TaNb3W4 (Pmmm)

The starting structure is a calculated one from the Alexandria database (agm005995769).

The geometry is from r2SCAN (our DFT code, 500 eV cutoff) under symmetry constraints. Values from PBEsol (our DFT code), the machine-learned potential MACE-MPA-0 and the hybrid HSE06 (our DFT code) follow a separate relaxation.

Computing times, on virtual CPUs of a shared AMD EPYC server
Method | k-points | One run
r2SCAN (our DFT code) | 11×8×4 | 99 s on 1 CPU
r2SCAN (VASP) | 11×8×4 | not given
PBEsol (our DFT code) | 11×8×4 | 54 s on 1 CPU
rMS-RPBEl (VASP) | 11×8×4 | not given
r2SCAN+SOC (our DFT code) | 11×8×4 | 2.1 min on 2 CPUs
HSE06 (our DFT code) | 10×8×4 | 75 s on 6 CPUs
HISS (our DFT code) | 10×8×4 | 1.9 min on 6 CPUs
MACE-MPA-0 | n/a | under 1 s on 1 CPU
One run is the wall time to compute the 8-atom cell from scratch, at fixed geometry with those k-points, plus any analysis of its bands, orbitals and charges, which differs between methods.

HSE06 tends to make a metal's bands too wide and its moments too large, so a GGA is often nearer to measurement. The density of states is a broadened average over interpolated bands, and can be 20% or more from the value at the Fermi level itself.

data_TaNb3W4
_symmetry_space_group_name_H-M 'Pmmm'
_symmetry_Int_Tables_number 47
_cell_length_a 3.226
_cell_length_b 4.564
_cell_length_c 9.127
_cell_angle_alpha 90
_cell_angle_beta 90
_cell_angle_gamma 90
loop_
_atom_site_label
_atom_site_fract_x
_atom_site_fract_y
_atom_site_fract_z
Nb1 0 0 0.5
Nb2 0 0.5 0.2493
Ta1 0 0 0
W1 0.5 0.5 0
W2 0.5 0.5 0.5
W3 0.5 0 0.2503

At 0 K, PBEsol finds no imaginary vibration at the zone centre.

Property | r2SCAN | PBEsol | MACE-MPA-0 | HSE06
Formation energy (eV/atom) | −0.051 | −0.062 | −0.055 | −0.048
Bulk modulus (GPa) | n/a | 254 | 278 | 255
Density of states within 0.4 eV of E_F (states/eV per atom) | 0.72 | 0.70 | n/a | 0.63
Shear modulus (GPa) | n/a | 84 | 88 | n/a